PdAg4 (Immm)

This crystal was built from PdCu4 (Immm) by replacing Cu by Au, then replacing Au by Ag.

Structure relaxed by r2SCAN in our DFT code. Also run on that structure: the hybrid HSE06 (our DFT code). Relaxed separately: PBEsol (our DFT code) and the machine-learned potential PET-OMAD-S.

Computing times, on virtual CPUs of a shared AMD EPYC server
Method | k-points | One run
r2SCAN (our DFT code) | 12×12×12 | 1.9 min on 1 CPU
r2SCAN (VASP) | 12×12×12 | not given
PBEsol (our DFT code) | 12×12×12 | 75 s on 1 CPU
r2SCAN+rVV10 (VASP) | 12×12×12 | not given
M11-L (VASP) | 12×12×12 | not given
HSE06 (our DFT code) | 11×11×11 | 63 s on 16 CPUs
PET-OMAD-S | n/a | under 1 s on 1 CPU
One run is the wall time to compute the 5-atom cell from scratch, at fixed geometry with those k-points, plus any analysis of its bands, orbitals and charges, which differs between methods.

HSE06 tends to make a metal's bands too wide and its moments too large, so a GGA is often nearer to measurement. The density of states is a broadened average over interpolated bands, and can be 20% or more from the value at the Fermi level itself.

data_PdAg4
_symmetry_space_group_name_H-M 'Immm'
_symmetry_Int_Tables_number 71
_cell_length_a 2.887
_cell_length_b 4.035
_cell_length_c 14.365
_cell_angle_alpha 90
_cell_angle_beta 90
_cell_angle_gamma 90
loop_
_atom_site_label
_atom_site_fract_x
_atom_site_fract_y
_atom_site_fract_z
Ag1 0 0 0.1985
Ag2 0 0 0.4022
Pd1 0 0 0

Property | r2SCAN | HSE06 | PBEsol | PET-OMAD-S
Formation energy (eV/atom) | −0.049 | n/a | −0.032 | −0.027
Volume per atom (Å³) | 16.73 | n/a | 16.16 | 16.14
Bulk modulus (GPa) | n/a | n/a | n/a | 127
Density of states within 0.4 eV of E_F (states/eV per atom) | 0.29 | 0.22 | 0.31 | n/a

It has no band gap in r2SCAN. It has none in HSE06 either.

A sample of this composition has been made, with a cell that fits Fm-3m (quoted by Zeledón et al., 2021).

At 0 K, PET-OMAD-S finds no imaginary vibration in a supercell of 40 atoms.